Monoclinic Ca3La6BC2Sn3 from first principles

This crystal was modelled from CaLa2CSn (P4/mmm) by replacing 33.3% of the C by B in an ordered pattern.

Method
Structure relaxed by r2SCAN in the program VASP. Relaxed separately: PBEsol (VASP) and the machine-learned potential PET-OMAD-S.

Computing times, on virtual CPUs of a shared AMD EPYC server
Method | k-points | One run
r2SCAN (VASP) | 5×5×3 | not given
r2SCAN (GPAW) | 5×5×3 | 1.9 h on 8 CPUs
PBEsol (VASP) | 5×5×3 | not given
MS-B86bl (VASP) | 5×5×3 | not given
PET-OMAD-S | n/a | under 1 s on 1 CPU
One run is the wall time to compute the 15-atom cell from scratch, at fixed geometry with those k-points, plus any analysis of its bands, orbitals and charges, which differs between methods.

The formation energy's elemental references include diamond-cubic C. The density of states is a broadened average over interpolated bands, and can be 20% or more from the value at the Fermi level itself.

Structure
data_Ca3La6BC2Sn3
_symmetry_space_group_name_H-M 'C2/m'
_symmetry_Int_Tables_number 12
_cell_length_a 12.631
_cell_length_b 7.381
_cell_length_c 8.98
_cell_angle_alpha 90
_cell_angle_beta 90.88
_cell_angle_gamma 90
loop_
_atom_site_label
_atom_site_fract_x
_atom_site_fract_y
_atom_site_fract_z
B1 0 0 0
C1 0.3351 0 0.3339
Ca1 0.1717 0 0.1683
Ca2 0 0.5 0.5
Sn1 0 0 0.5
Sn2 0.6669 0 0.1685
La1 0.4166 0.2469 0.1715
La2 0.25 0.25 0.5

Properties
Property | r2SCAN | PBEsol | PET-OMAD-S
Formation energy (eV/atom) | −0.542 | −0.409 | −0.410
Volume per atom (Å³) | 27.90 | 26.71 | 26.84
Bulk modulus (GPa) | n/a | n/a | 52
Density of states within 0.4 eV of E_F (states/eV per atom) | 0.43 | 0.47 | n/a

It has no band gap in r2SCAN.

Stability
At 0 K, PET-OMAD-S finds it unstable, with imaginary vibration at the zone centre (down to 102i cm⁻¹). Its r2SCAN energy of mixing from CaLa2CSn and CaLa2BSn in the P4/mmm structure is +9 meV/atom.